Tetragonal SmIr2Ge2 from first principles

This crystal was built from SmIr2Si2 (I4/mmm) by replacing Si by Ge.

How was it computed?
Structure relaxed by PBEsol in our DFT code. Also run on that structure: LDA+U (VASP; U = 6 eV on Sm f). Relaxed separately: the hybrid HSE06 (our DFT code).

Computing times, on virtual CPUs of a shared Intel Xeon server
Method | k-points | One run
PBEsol (our DFT code) | 10×10×10 | 80 s on 4 CPUs
LDA+U (VASP) | 10×10×10 | not given
TM (VASP) | 10×10×10 | not given
HSE06 (our DFT code) | 8×8×8 | 6.5 min on 16 CPUs
HSEsol (our DFT code) | 8×8×8 | 6.2 min on 16 CPUs
One run is the wall time to compute the 5-atom cell from scratch, at fixed geometry with those k-points, plus any analysis of its bands, orbitals and charges, which differs between methods.

PBEsol: Without U the 4f levels lie too near the Fermi level. HSE06: An open 4f shell can settle in one of several states, which need not be the lowest. LDA+U: An open 4f shell can settle in one of several states. HSE06 tends to make a metal's bands too wide and its moments too large, so a GGA is often nearer to measurement. The density of states is a broadened average over interpolated bands, and can be 20% or more from the value at the Fermi level itself. Bulk SmIr2Ge2 was computed with parallel spins. At its relaxed geometry under PBEsol, the lower of two antiparallel starts ends within 15 meV per magnetic atom, so the true order is left open.

What does the calculation predict?
Formation energy (eV/atom): PBEsol gives −0.751
Spin moment per atom (μB): PBEsol gives 1.15, HSE06 gives 1.19, LDA+U gives 1.20
Volume per atom (Å³): PBEsol gives 17.82, HSE06 gives 18.52
Density of states at E_F (states/eV per atom): PBEsol gives 1.85, HSE06 gives 0.34, LDA+U gives 0.43

It has no band gap in PBEsol, and the states at the Fermi level are mainly Sm f. It has none in HSE06 or HSEsol either. r2SCAN in our DFT code has no result, as its electronic state failed the program's own checks.

What is known of its stability?
At 0 K, PBEsol finds no imaginary vibration at the zone centre.

Where are the atoms?
The crystal is tetragonal (I4/mmm). Its primitive cell in JSON:
{"lattice_angstrom": [[0.0, -4.1324, 0.0], [-4.1324, 0.0, 0.0], [2.0662, -2.0662, -5.2173]], "species": ["Ge", "Ge", "Sm", "Ir", "Ir"], "fractional": [[0.3764, 0.6236, 0.2472], [0.6236, 0.3764, 0.7528], [0.0, 0.0, 0.0], [0.75, 0.75, 0.5], [0.25, 0.25, 0.5]]}